Relaxed structures: Mg2SnSiN4

In Mg2SnSiN4, one Si atom in 4 was replaced by Al, Ga or In. All runs used one cell of 32 atoms, in which the atoms and the lattice relaxed.

Al substituting for Si in Mg2SnSiN4 (I-4), 1 in 4, spin-polarized, relaxed in PBEsol (VASP):
{"group": "I-4", "cell": {"a": 6.671, "c": 17.795}, "sites": [["Al", "2a", 0, 0, 0], ["Mg", "4e", 0, 0, 0.2476], ["Mg", "4f", 0, 0.5, 0.5007], ["Mg", "8g", 0.2483, 0.7508, 0.6263], ["N", "8g", 0.0003, 0.2774, 0.6962], ["N", "8g", 0.0004, 0.7688, 0.9393], ["N", "8g", 0.0008, 0.7822, 0.4433], ["N", "8g", 0.0027, 0.283, 0.1934], ["Si", "2b", 0, 0, 0.5], ["Si", "2c", 0, 0.5, 0.25], ["Si", "2d", 0, 0.5, 0.75], ["Sn", "8g", 0.2461, 0.2501, 0.6258]]}

Ga substituting for Si in Mg2SnSiN4 (I-4), 1 in 4, spin-polarized, relaxed in PBEsol (VASP):
{"group": "I-4", "cell": {"a": 6.662, "c": 17.927}, "sites": [["Ga", "2a", 0, 0, 0], ["Mg", "4e", 0, 0, 0.2467], ["Mg", "4f", 0, 0.5, 0.5], ["Mg", "8g", 0.247, 0.2478, 0.3729], ["N", "8g", 0.0002, 0.7235, 0.6968], ["N", "8g", 0.0003, 0.2363, 0.9373], ["N", "8g", 0.0013, 0.7816, 0.4434], ["N", "8g", 0.0028, 0.2834, 0.1933], ["Si", "2b", 0, 0, 0.5], ["Si", "2c", 0, 0.5, 0.25], ["Si", "2d", 0, 0.5, 0.75], ["Sn", "8g", 0.2449, 0.2482, 0.6267]]}

In substituting for Si in Mg2SnSiN4 (I-4), 1 in 4, spin-polarized, relaxed in PBEsol (VASP):
{"group": "I-4", "cell": {"a": 6.695, "c": 18.103}, "sites": [["In", "2a", 0, 0, 0], ["Mg", "4e", 0, 0, 0.2436], ["Mg", "4f", 0, 0.5, 0.5002], ["Mg", "8g", 0.2438, 0.2461, 0.3705], ["N", "8g", 0.0001, 0.7463, 0.931], ["N", "8g", 0.0007, 0.7826, 0.4431], ["N", "8g", 0.0016, 0.7267, 0.6994], ["N", "8g", 0.0048, 0.2853, 0.1931], ["Si", "2b", 0, 0, 0.5], ["Si", "2c", 0, 0.5, 0.25], ["Si", "2d", 0, 0.5, 0.75], ["Sn", "8g", 0.2394, 0.243, 0.6289]]}
